Crystal record: Ag2MgGeS2Te2 (Fmm2)

Ag2MgGeS2Te2 was derived from Ag2HgGeS2Te2 (Fmm2) by replacing Hg by Mg.

r2SCAN: meta-GGA DFT (our DFT code), gave the structure
HSE06: hybrid DFT (our DFT code), relaxed for itself
PBEsol: plane-wave DFT (our DFT code), relaxed for itself
PET-OMat-S: machine-learned potential, relaxed for itself

Computing times, on virtual CPUs of a shared AMD EPYC server
Method | k-points | One run
r2SCAN (our DFT code) | 7×7×7 | 2 min on 1 CPU
PBEsol (our DFT code) | 7×7×7 | 2.6 min on 1 CPU
MS0 (VASP) | 7×7×7 | not given
LAK (VASP) | 7×7×7 | not given
HSE06 (our DFT code) | 7×7×7 | 64 s on 12 CPUs
HISS (our DFT code) | 7×7×7 | 64 s on 12 CPUs
PET-OMat-S | n/a | under 1 s on 1 CPU
One run is the wall time to compute the 8-atom cell from scratch, at fixed geometry with those k-points, plus any analysis of its bands, orbitals and charges, which differs between methods.

Spin-orbit coupling is left out of the properties listed below, though the crystal holds Te. The formation energy's elemental references include the S8 molecule. The density of states is a broadened average over interpolated bands, and can be 20% or more from the value at the Fermi level itself.

{"space_group": "Fmm2 (No. 42)", "abc_angstrom": [8.221, 8.636, 12.071], "angles": [90, 90, 90], "sites": [["S", "8d", 0.2763, 0, 0.1112], ["Ge", "4a", 0, 0, 0.7235], ["Ag", "8b", 0.25, 0.25, 0.0032], ["Te", "8c", 0, 0.257, 0.3468], ["Mg", "4a", 0, 0, 0.2046]]}

Property | r2SCAN | HSE06 | PBEsol | PET-OMat-S
Band gap (eV) | 0.21 | 0.67 | 0.00 | n/a
Formation energy (eV/atom) | −0.445 | −0.459 | −0.338 | −0.370
Volume per atom (Å³) | 26.78 | 26.97 | 25.98 | 27.42
Bulk modulus (GPa) | n/a | n/a | 51 | 43
Density of states at E_F (states/eV per atom) | n/a | n/a | 0.06 | n/a
Shear modulus (GPa) | n/a | n/a | 14 | 12
Debye temperature from elasticity (K) | n/a | n/a | 192 | 176
Highest phonon at Γ (cm⁻¹) | 320 | n/a | 314 | 297

The hybrid HISS in our DFT code disagrees on the band gap, giving 1.08 eV.

At 0 K, r2SCAN finds no imaginary vibration at the zone centre.